Orthorhombic In3P2As from first principles

This crystal was modelled from In3P2As (Pmm2; itself made from InP by substitution) by rearranging the P and As atoms into a pattern of space group Pmn21.

The geometry is from r2SCAN (VASP, 450 eV cutoff) under symmetry constraints. Single-point runs followed with the hybrid HSE06@PBE (GPAW). Values from PBEsol (VASP) follow a separate relaxation.

Computing times, on virtual CPUs of a shared Intel Xeon server
Method | k-points | One run
r2SCAN (VASP) | 6×2×5 | not given
r2SCAN (GPAW) | 6×2×5 | 3.3 min on 8 CPUs
PBEsol (VASP) | 6×2×5 | not given
rSCAN (VASP) | 6×2×5 | not given
HSE06@PBE (GPAW) | 4×1×3 | 72 s on 4 CPUs
One run is the wall time to compute the 12-atom cell from scratch, at fixed geometry with those k-points, plus any analysis of its bands, orbitals and charges, which differs between methods.

The formation energy's elemental references include orthorhombic P.

Property | Method and value
Band gap (eV) | r2SCAN gives 0.61, HSE06@PBE gives 0.80, PBEsol gives 0.14
Formation energy (eV/atom) | r2SCAN gives −0.373, PBEsol gives −0.195
Volume per atom (Å³) | r2SCAN gives 26.62, PBEsol gives 26.30
Harmonic-mean electron mass (m_e) | r2SCAN gives 0.049
Harmonic-mean hole mass (m_e) | r2SCAN gives 0.13

In r2SCAN the gap is direct; the valence edge is mainly As p and P p; the conduction edge is mainly In s and P s.

At 0 K, the machine-learned potential PET-MAD-S 1.6 finds no imaginary vibration in a supercell of 48 atoms.

The crystal is orthorhombic (Pmn21). Its primitive cell in fractional coordinates:
a, b, c = 4.224, 12.684, 5.962 Å; α, β, γ = 90°, 90°, 90°
P 0 0.5053 0.251
P 0.5 0.6688 0.7497
P 0.5 0.9947 0.751
P 0 0.8312 0.2497
As 0.5 0.336 0.75
As 0 0.164 0.25
In 0 0.6679 0.9958
In 0 0.9939 0.9956
In 0.5 0.1614 0.5102
In 0 0.3386 0.0102
In 0.5 0.5061 0.4956
In 0.5 0.8321 0.4958